Trigonal Co3SiGe from first principles

Co3SiGe was modelled from Co3Ge2 (P-6m2) by making a 2 + 2 superlattice of Ge and Si (0001) planes.

Method
VASP relaxed the cell in PBEsol, with PBE PAW potentials (Si, Co, Ge_d), a 500 eV cutoff, Gaussian smearing of 0.1 eV. A copy was also relaxed with the machine-learned potential PET-OMat-S.

Computing times, on virtual CPUs of a shared server
Method | k-points | One run
PBEsol (VASP) | 9×9×3 | 4.2 min on 2 CPUs
PET-OMat-S | n/a | under 1 s on 1 CPU
One run is the wall time to compute the 10-atom cell from scratch, at fixed geometry with those k-points, plus any analysis of its bands, orbitals and charges, which differs between methods.

Bulk Co3SiGe (2 + 2 superlattice) was computed with parallel spins. At its relaxed geometry under PBEsol, the lower of two antiparallel starts ends within 15 meV per magnetic atom, so the true order is left open.

Structure
The crystal is trigonal (P3m1). Its primitive cell in JSON:
{"lattice_angstrom": [[3.806, 0.0, 0.0], [-1.903, 3.2961, 0.0], [0.0, 0.0, 9.5408]], "species": ["Co", "Co", "Co", "Co", "Co", "Co", "Si", "Si", "Ge", "Ge"], "fractional": [[0.3333, 0.6667, 0.1207], [0.3333, 0.6667, 0.6226], [0.3333, 0.6667, 0.374], [0.3333, 0.6667, 0.8835], [0.0, 0.0, 0.2451], [0.0, 0.0, 0.763], [0.0, 0.0, 0.0036], [0.6667, 0.3333, 0.2457], [0.0, 0.0, 0.4995], [0.6667, 0.3333, 0.7424]]}

Stability
At 0 K, PET-OMat-S finds no imaginary vibration in a supercell of 40 atoms.

Properties
Property | Method and value
Formation energy (eV/atom) | PBEsol gives −0.286, PET-OMat-S gives −0.205
Spin moment per atom (μB) | PBEsol gives 0.29
Volume per atom (Å³) | PBEsol gives 11.97, PET-OMat-S gives 12.45
Bulk modulus (GPa) | PET-OMat-S gives 175

It has no band gap in PBEsol, and the states at the Fermi level are mainly Co d.